BaSrZrTaO6 (P4/nmm)

BaSrZrTaO6 was modelled from Ba2ZrTaO6 (Fm-3m) by replacing 50% of the Ba by Sr in an ordered pattern, then rearranging the Sr and Ba atoms into a pattern of space group P4/nmm.

r2SCAN: meta-GGA DFT (our DFT code), gave the structure
SevenNet-0: machine-learned potential, relaxed for itself

Computing times, on virtual CPUs of a shared AMD EPYC server
Method | k-points | One run
r2SCAN (our DFT code) | 5×5×4 | 58 s on 1 CPU
r2SCAN (VASP) | 5×5×4 | not given
r2SCAN+D3(BJ)-ATM (our DFT code) | 5×5×4 | 36 s on 1 CPU
HSE06 (our DFT code) | 5×5×4 | 67 s on 6 CPUs
HISS+SOC (our DFT code) | 5×5×4 | 6.8 min on 16 CPUs
SevenNet-0 | n/a | under 1 s on 1 CPU
One run is the wall time to compute the 20-atom cell from scratch, at fixed geometry with those k-points, plus any analysis of its bands, orbitals and charges, which differs between methods.

The density of states is a broadened average over interpolated bands, and can be 20% or more from the value at the Fermi level itself. The k-mesh alone can make changes of about 3% in the density of states, so its trend here is hardly resolved.

The crystal is tetragonal (P4/nmm). Its primitive cell in POSCAR format:
BaSrZrTaO6
1.0
4.1177 0 4.1177
4.1177 0 -4.1177
0 8.241 0
O Zr Sr Ba Ta
12 2 2 2 2
Direct
0.7558 0.7558 0.4933
0.2558 0.2558 0.0067
0.2442 0.2442 0.4933
0.7442 0.7442 0.0067
0 0 0.2548
0.5 0.5 0.7568
0 0 0.7432
0.5 0.5 0.2452
0.7558 0.2442 0.4933
0.2558 0.7442 0.0067
0.2442 0.7558 0.4933
0.7442 0.2558 0.0067
0 0 0.0028
0.5 0.5 0.4972
0.5 0 0.25
0 0.5 0.25
0 0.5 0.75
0.5 0 0.75
0 0 0.4962
0.5 0.5 0.0038

Property | Method and value
Formation energy (eV/atom) | r2SCAN gives −3.357, SevenNet-0 gives −3.076
Volume per atom (Å³) | r2SCAN gives 13.97, SevenNet-0 gives 14.43
Density of states within 0.4 eV of E_F (states/eV per atom) | r2SCAN gives 0.20

It has no band gap in r2SCAN, and the states at the Fermi level are mainly Ta d and Zr d. It has none in HSE06 or HISS+SOC either.

At 0 K, PBEsol in our DFT code finds it unstable, with imaginary vibration at the zone centre (down to 62i cm⁻¹).